Relaxed structures: ReB3

Biaxial strain was applied to ReB3 in the (0001) plane. Positive strain is tensile. The atoms and the rest of the lattice relaxed, so that the only stress is the imposed one.

ReB3 (R-3m), relaxed in r2SCAN (VASP):
{"group": "R-3m", "cell": {"a": 5.176, "c": 9.414}, "sites": [["B", "18f", 0, 0.3287, 0], ["Re", "6c", 0, 0, 0.1845]]}

ReB3 (R-3m), -3% biaxial strain in the (0001) plane, relaxed in r2SCAN (VASP):
{"group": "R-3m", "cell": {"a": 5.021, "c": 9.644}, "sites": [["B", "18f", 0, 0.3295, 0], ["Re", "6c", 0, 0, 0.1814]]}

ReB3 (R-3m), -3% biaxial strain in the (0001) plane, relaxed in PBEsol (VASP):
{"group": "R-3m", "cell": {"a": 5.02, "c": 9.579}, "sites": [["B", "18f", 0, 0.3299, 0], ["Re", "6c", 0, 0, 0.181]]}

ReB3 (R-3m), -3% biaxial strain in the (0001) plane, relaxed in SCAN+rVV10 (VASP):
{"group": "R-3m", "cell": {"a": 4.997, "c": 9.617}, "sites": [["B", "18f", 0, 0.3294, 0], ["Re", "6c", 0, 0, 0.1817]]}

ReB3 (R-3m), -1.5% biaxial strain in the (0001) plane, relaxed in r2SCAN (VASP):
{"group": "R-3m", "cell": {"a": 5.098, "c": 9.532}, "sites": [["B", "18f", 0, 0.3291, 0], ["Re", "6c", 0, 0, 0.1828]]}

ReB3 (R-3m), -1.5% biaxial strain in the (0001) plane, relaxed in PBEsol (VASP):
{"group": "R-3m", "cell": {"a": 5.097, "c": 9.46}, "sites": [["B", "18f", 0, 0.3295, 0], ["Re", "6c", 0, 0, 0.1824]]}

ReB3 (R-3m), -1.5% biaxial strain in the (0001) plane, relaxed in SCAN+rVV10 (VASP):
{"group": "R-3m", "cell": {"a": 5.074, "c": 9.504}, "sites": [["B", "18f", 0, 0.3289, 0], ["Re", "6c", 0, 0, 0.1831]]}

ReB3 (R-3m), +1.5% biaxial strain in the (0001) plane, relaxed in r2SCAN (VASP):
{"group": "R-3m", "cell": {"a": 5.254, "c": 9.295}, "sites": [["B", "18f", 0, 0.3282, 0], ["Re", "6c", 0, 0, 0.1862]]}

ReB3 (R-3m), +1.5% biaxial strain in the (0001) plane, relaxed in PBEsol (VASP):
{"group": "R-3m", "cell": {"a": 5.252, "c": 9.211}, "sites": [["B", "18f", 0, 0.3287, 0], ["Re", "6c", 0, 0, 0.1855]]}

ReB3 (R-3m), +1.5% biaxial strain in the (0001) plane, relaxed in SCAN+rVV10 (VASP):
{"group": "R-3m", "cell": {"a": 5.229, "c": 9.254}, "sites": [["B", "18f", 0, 0.3281, 0], ["Re", "6c", 0, 0, 0.1867]]}

ReB3 (R-3m), +3% biaxial strain in the (0001) plane, relaxed in r2SCAN (VASP):
{"group": "R-3m", "cell": {"a": 5.331, "c": 9.173}, "sites": [["B", "18f", 0, 0.3278, 0], ["Re", "6c", 0, 0, 0.1878]]}

ReB3 (R-3m), +3% biaxial strain in the (0001) plane, relaxed in PBEsol (VASP):
{"group": "R-3m", "cell": {"a": 5.33, "c": 9.078}, "sites": [["B", "18f", 0, 0.3284, 0], ["Re", "6c", 0, 0, 0.187]]}

ReB3 (R-3m), +3% biaxial strain in the (0001) plane, relaxed in SCAN+rVV10 (VASP):
{"group": "R-3m", "cell": {"a": 5.306, "c": 9.125}, "sites": [["B", "18f", 0, 0.3276, 0], ["Re", "6c", 0, 0, 0.1885]]}

ReB3 (R-3m), +3% biaxial strain in the (0001) plane, other dimensions held, relaxed in r2SCAN (VASP):
{"group": "R-3m", "cell": {"a": 5.331, "c": 9.414}, "sites": [["B", "18f", 0, 0.3275, 0], ["Re", "6c", 0, 0, 0.1881]]}

ReB3 (R-3m), +3% biaxial strain in the (0001) plane, other dimensions held, relaxed in PBEsol (VASP):
{"group": "R-3m", "cell": {"a": 5.33, "c": 9.338}, "sites": [["B", "18f", 0, 0.328, 0], ["Re", "6c", 0, 0, 0.1873]]}

ReB3 (R-3m), +3% biaxial strain in the (0001) plane, other dimensions held, relaxed in SCAN+rVV10 (VASP):
{"group": "R-3m", "cell": {"a": 5.306, "c": 9.38}, "sites": [["B", "18f", 0, 0.3273, 0], ["Re", "6c", 0, 0, 0.1887]]}
